Relaxed structures: Ir3CuAl4

In Ir3CuAl4, every Cu atom was replaced by Ti, Rh or Pt. Each began in the structure of Ir3CuAl4, and the atoms and the lattice relaxed within its symmetry.

Ir3TiAl4 (started in P2/m), relaxed in PBEsol (VASP) (doubtful: it relaxed to a cell whose proportions differ from the given one's by over 8%):
{"group": "Pmmm", "cell": {"a": 2.973, "b": 4.25, "c": 8.885}, "sites": [["Al", "1b", 0.5, 0, 0], ["Al", "1g", 0, 0.5, 0.5], ["Al", "2q", 0, 0, 0.2625], ["Ir", "1d", 0.5, 0, 0.5], ["Ir", "2t", 0.5, 0.5, 0.2562], ["Ti", "1e", 0, 0.5, 0]]}

Ir3RhAl4 (P2/m), relaxed in PBEsol (VASP):
{"group": "P2/m", "cell": {"a": 4.286, "b": 2.899, "c": 8.985, "beta": 100.6}, "sites": [["Al", "1b", 0, 0.5, 0], ["Al", "1g", 0.5, 0, 0.5], ["Al", "2m", 0.1259, 0, 0.7421], ["Ir", "1f", 0, 0.5, 0.5], ["Ir", "2n", 0.3692, 0.5, 0.2592], ["Rh", "1d", 0.5, 0, 0]]}

Ir3PtAl4 (P2/m), relaxed in PBEsol (VASP):
{"group": "P2/m", "cell": {"a": 4.31, "b": 2.916, "c": 9.014, "beta": 100.6}, "sites": [["Al", "1b", 0, 0.5, 0], ["Al", "1g", 0.5, 0, 0.5], ["Al", "2m", 0.1217, 0, 0.74], ["Ir", "1f", 0, 0.5, 0.5], ["Ir", "2n", 0.3701, 0.5, 0.2622], ["Pt", "1d", 0.5, 0, 0]]}

Ir3TiAl4 (P2/m), held on the lattice of Ir3CuAl4, relaxed in r2SCAN (VASP):
{"group": "P2/m", "cell": {"a": 4.289, "b": 2.919, "c": 8.807, "beta": 99.42}, "sites": [["Al", "1b", 0, 0.5, 0], ["Al", "1g", 0.5, 0, 0.5], ["Al", "2m", 0.0302, 0, 0.7409], ["Ir", "1f", 0, 0.5, 0.5], ["Ir", "2n", 0.4626, 0.5, 0.2478], ["Ti", "1d", 0.5, 0, 0]]}

Ir3TiAl4 (P2/m), held on the lattice of Ir3CuAl4, relaxed in PBEsol (VASP):
{"group": "P2/m", "cell": {"a": 4.288, "b": 2.913, "c": 8.799, "beta": 99.49}, "sites": [["Al", "1b", 0, 0.5, 0], ["Al", "1g", 0.5, 0, 0.5], ["Al", "2m", 0.0301, 0, 0.741], ["Ir", "1f", 0, 0.5, 0.5], ["Ir", "2n", 0.4635, 0.5, 0.2478], ["Ti", "1d", 0.5, 0, 0]]}
